Relaxed structures: Na2Hg2CSe

In Na2Hg2CSe, every Se atom was replaced by S or Te. Each began in the structure of Na2Hg2CSe, and the atoms and the lattice relaxed within its symmetry.

Na2Hg2CTe (P-6m2), held on the lattice of Na2Hg2CSe, relaxed in LDA (VASP):
{"group": "P-6m2", "cell": {"a": 4.312, "c": 7.756}, "sites": [["C", "1f", "2/3", "1/3", 0.5], ["Hg", "1d", "1/3", "2/3", 0.5], ["Hg", "1e", "2/3", "1/3", 0], ["Na", "2g", 0, 0, 0.3074], ["Te", "1c", "1/3", "2/3", 0]]}
